Monoclinic Co4IrPtNi2Si8 from first principles

This crystal was derived from Co2PtNiSi4 (Pm; itself made from NiSi by substitution) by replacing 50% of the Pt by Ir in an ordered pattern.

The geometry is from PBEsol (VASP, 450 eV cutoff) under symmetry constraints. Single-point runs followed with r2SCAN (VASP). Values from the machine-learned potential PET-OMat-S follow a separate relaxation.

Computing times, on virtual CPUs of a shared server
Method | k-points | One run
PBEsol (VASP) | 7×7×7 | 2.9 min on 8 CPUs
r2SCAN (VASP) | 7×7×7 | 12 min on 16 CPUs
PET-OMat-S | n/a | under 1 s on 1 CPU
One run is the wall time to compute the 16-atom cell from scratch, at fixed geometry with those k-points, plus any analysis of its bands, orbitals and charges, which differs between methods.

The density of states is a broadened average over interpolated bands, and can be 20% or more from the value at the Fermi level itself. The properties listed below are for a state with no moment on Co or Ni.

The crystal is monoclinic (Cm). Its primitive cell in extended XYZ format, in Å:
16
Lattice="-5.1994 -3.2503 -0.0069 5.1994 -3.2503 0.0069 -0.0508 3.2503 5.8333" pbc="T T T"
Si -0.885 -1.643 3.323
Si 4.315 -1.607 3.33
Si 0.877 0 2.474
Si 0.859 -3.25 2.375
Si 1.504 1.614 5.456
Si 1.504 -1.614 5.456
Si -1.528 -3.25 0.514
Si 3.581 -3.25 0.457
Co -0.028 0 4.69
Co -0.004 -3.25 4.685
Co -0.053 -1.55 1.152
Co -0.053 -4.95 1.152
Ni -2.638 -1.632 1.754
Ni 2.562 -1.619 1.761
Ir 2.597 0 4.06
Pt -2.616 0 4.043

At 0 K, PET-OMat-S finds no imaginary vibration at the zone centre.

Formation energy (eV/atom): PBEsol gives −0.662, PET-OMat-S gives −0.556
Volume per atom (Å³): PBEsol gives 12.32, PET-OMat-S gives 12.71
Bulk modulus (GPa): PET-OMat-S gives 182
Density of states within 0.4 eV of E_F (states/eV per atom): PBEsol gives 0.31, r2SCAN gives 0.26

It has no band gap in PBEsol.